Crystal record: Sn2Ge5S7 (C2/m)

This crystal was built from Sn2Ge5Se7 (C2/m; itself made from GeSe by substitution) by replacing Se by S.

The geometry is from PBEsol (GPAW, 550 eV cutoff) under symmetry constraints. Values from the machine-learned potential PET-OMAD-S and LDA (VASP) follow a separate relaxation.

Computing times, on virtual CPUs of a shared server
Method | k-points | One run
PBEsol (GPAW) | 6×6×3 | 4.6 min on 8 CPUs
LDA (VASP) | 6×6×3 | not given
PET-OMAD-S | n/a | under 1 s on 1 CPU
One run is the wall time to compute the 14-atom cell from scratch, at fixed geometry with those k-points, plus any analysis of its bands, orbitals and charges, which differs between methods.

A machine-learned potential finds that this structure, once disturbed, distorts and gains at least 27 meV per atom. The formation energy's elemental references include the S8 molecule.

The crystal is monoclinic (C2/m). Its primitive cell in fractional coordinates:
a, b, c = 3.852, 8.617, 9.591 Å; α, β, γ = 112.18°, 90°, 102.92°
Ge 0.708 0.4159 0.6442
Ge 0 0 0.5
Ge 0.292 0.5841 0.3558
Ge 0.8514 0.7027 0.0694
Ge 0.1486 0.2973 0.9306
S 0.5747 0.1494 0.7091
S 0.8532 0.7064 0.5484
S 0.1468 0.2936 0.4516
S 0.4253 0.8506 0.2909
S 0.7161 0.4322 0.1305
S 0 0 0
S 0.2839 0.5678 0.8695
Sn 0.5733 0.1466 0.2196
Sn 0.4267 0.8534 0.7804

Sn has 6 S at 2.77 to 2.84 Å; Ge has 6 S at 2.54 to 2.92 Å.

Formation energy (eV/atom): PBEsol gives −0.333, PET-OMAD-S gives −0.321, LDA gives −0.398
Volume per atom (Å³): PBEsol gives 20.44, PET-OMAD-S gives 20.46, LDA gives 20.14
Bulk modulus (GPa): PET-OMAD-S gives 57

It has no band gap in PBEsol.

At 0 K, PET-OMAD-S finds it unstable, with imaginary vibration at the zone centre (down to 61i cm⁻¹).